Crystal record: GdFe6Ag2Sn4 (P6/mmm)

The starting structure is that of LuFe6Sn6 (P6/mmm), with Lu replaced by Gd, and the Sn on one of its sites replaced by Ag.

Method
VASP relaxed the atoms and the lattice in PBE+U, with PBE PAW potentials (Fe_pv, Ag, Sn_d, Gd), a 520 eV cutoff, Gaussian smearing of 0.1 eV, U = 6 eV on Gd f and 6×6×3 k-points along the computed cell's own vectors. The spins are collinear and spin–orbit coupling is left out, so no moment has an orbital part. An atom's moment is the part within a sphere round it, so the atoms' moments needn't add up to the cell's. In a test, such moments on V to Ni lay typically 0.2 to 0.4 μB from measured ordered moments. In a test, a search of spin orders like the one below ended with antiparallel spins for three in four known antiferromagnets, and with parallel ones for seven in eight ferromagnets.

Computing times, on virtual CPUs of a shared server
Method | k-points | Work | Runs | Total CPU time
PBE+U (VASP) | 6×6×3 | 1 cell of 13 atoms, relaxed | 5 | 2.2 h
A total includes any relaxation, mostly from another method's geometry, and further runs for band edges, spin states, other properties or references, whose cells and meshes can differ.

The PBE+U formation energy is against the pure elements, each relaxed by the same method, and has no fitted corrections. In a test on known compounds, such values lay typically 0.05 eV per atom from measured enthalpies, and over 0.18 in one case of ten. It doesn't show whether the crystal is stable against other compounds.

Results
Property | Method and value
Net spin moment of the 13-atom cell | PBE+U gives 5.95 μB
Formation energy | PBE+U gives 0.002 eV/atom
Volume | PBE+U gives 17.15 Å³ per atom

In PBE+U the state given has antiparallel spins that don't cancel, and no gap or one of under 0.1 eV. Its spins started with sizes of 3 μB on Fe and 7 μB on Gd. The crystal was first relaxed from a start with the spin of Gd opposed to those of the 3d metals, and two other patterns of signs were then tried at that geometry. The first state is the one given. The nearest other had parallel spins, with a net moment of 20.24 μB for this cell, and lay 25 meV per atom of Fe or Gd above it. An order that wasn't tried may lie lower. The relaxation kept the symmetry of the atoms and their starting spins. Any distortions of under 0.02 Å were then averaged out.

Structure
The crystal is hexagonal (P6/mmm). Its 13-atom cell in JSON:
{"lattice_angstrom": [[5.2817, 0.0, 0.0], [-2.6408, 4.5741, 0.0], [0.0, 0.0, 9.2295]], "species": ["Fe", "Fe", "Fe", "Fe", "Fe", "Fe", "Ag", "Ag", "Sn", "Sn", "Sn", "Sn", "Gd"], "fractional": [[0.5, 0.0, 0.7504], [0.0, 0.5, 0.7504], [0.5, 0.5, 0.7504], [0.5, 0.0, 0.2496], [0.0, 0.5, 0.2496], [0.5, 0.5, 0.2496], [0.3333, 0.6667, 0.0], [0.6667, 0.3333, 0.0], [0.3333, 0.6667, 0.5], [0.6667, 0.3333, 0.5], [0.0, 0.0, 0.6659], [0.0, 0.0, 0.3341], [0.0, 0.0, 0.0]]}

Spin moments in μB, in the same order of atoms:
PBE+U: 2.37 2.37 2.37 2.37 2.37 2.37 −0.01 −0.01 −0.08 −0.08 −0.13 −0.13 −7.04